Relaxed structures: InSbTe3

In InSbTe3 at 0.5 GPa, every Te atom was replaced by S or Se. Each began in the structure of InSbTe3, and the atoms and the lattice relaxed at 0.5 GPa within its symmetry.

InSbTe3 (Cm), at 0.5 GPa, relaxed in PBE (VASP):
{"group": "Cm", "cell": {"a": 13.807, "b": 4.357, "c": 7.083, "beta": 111.17}, "sites": [["In", "2a", 0.1565, 0, 0.3839], ["Sb", "2a", 0.3255, 0.5, 0.0925], ["Te", "2a", 0.0018, 0, 0.9921], ["Te", "2a", 0.1472, 0.5, 0.6309], ["Te", "2a", 0.369, 0, 0.4007]]}

InSbTe3 (Cm), at 0.5 GPa, relaxed in PBE+D3 (CP2K):
{"group": "Cm", "cell": {"a": 13.676, "b": 4.321, "c": 6.909, "beta": 110.92}, "sites": [["In", "2a", 0.1561, 0, 0.3804], ["Sb", "2a", 0.3263, 0.5, 0.0932], ["Te", "2a", 0.0018, 0, 0.9813], ["Te", "2a", 0.1444, 0.5, 0.6321], ["Te", "2a", 0.3713, 0, 0.4132]]}

InSbS3 (Cm), at 0.5 GPa, relaxed in PBEsol (ABINIT):
{"group": "Cm", "cell": {"a": 11.511, "b": 3.824, "c": 7.28, "beta": 114.37}, "sites": [["In", "2a", 0.3403, 0.5, 0.5902], ["S", "2a", 0.141, 0.5, 0.6628], ["S", "2a", 0.3219, 0, 0.3748], ["S", "2a", 0.4967, 0.5, 0.9445], ["Sb", "2a", 0.2001, 0, 0.9275]]}

InSbS3 (Cm), at 0.5 GPa, relaxed in PBE+D3 (CP2K):
{"group": "Cm", "cell": {"a": 11.851, "b": 3.891, "c": 7.019, "beta": 112.55}, "sites": [["In", "2a", 0.3413, 0.5, 0.5921], ["S", "2a", 0.1395, 0.5, 0.6478], ["S", "2a", 0.3387, 0, 0.377], ["S", "2a", 0.4923, 0.5, 0.9575], ["Sb", "2a", 0.1883, 0, 0.9253]]}

InSbSe3 (Cm), at 0.5 GPa, relaxed in PBEsol (ABINIT):
{"group": "Cm", "cell": {"a": 12.118, "b": 3.971, "c": 6.998, "beta": 110.77}, "sites": [["In", "2a", 0.3453, 0.5, 0.6025], ["Sb", "2a", 0.1857, 0, 0.9195], ["Se", "2a", 0.1322, 0.5, 0.6315], ["Se", "2a", 0.3463, 0, 0.3695], ["Se", "2a", 0.4905, 0.5, 0.9768]]}

InSbSe3 (Cm), at 0.5 GPa, relaxed in PBE (VASP):
{"group": "Cm", "cell": {"a": 12.638, "b": 4.06, "c": 7.31, "beta": 112.56}, "sites": [["In", "2a", 0.3425, 0.5, 0.5994], ["Sb", "2a", 0.1848, 0, 0.9186], ["Se", "2a", 0.1385, 0.5, 0.6416], ["Se", "2a", 0.3393, 0, 0.3763], ["Se", "2a", 0.495, 0.5, 0.964]]}

InSbSe3 (Cm), at 0.5 GPa, relaxed in PBE+D3 (CP2K) (doubtful: it relaxed to a cell whose proportions differ from the given one's by over 8%):
{"group": "Cm", "cell": {"a": 12.655, "b": 4.059, "c": 6.595, "beta": 110.68}, "sites": [["In", "2a", 0.1561, 0, 0.3911], ["Sb", "2a", 0.3248, 0.5, 0.0862], ["Se", "2a", 0.0059, 0, 0.9966], ["Se", "2a", 0.144, 0.5, 0.6298], ["Se", "2a", 0.3692, 0, 0.3964]]}
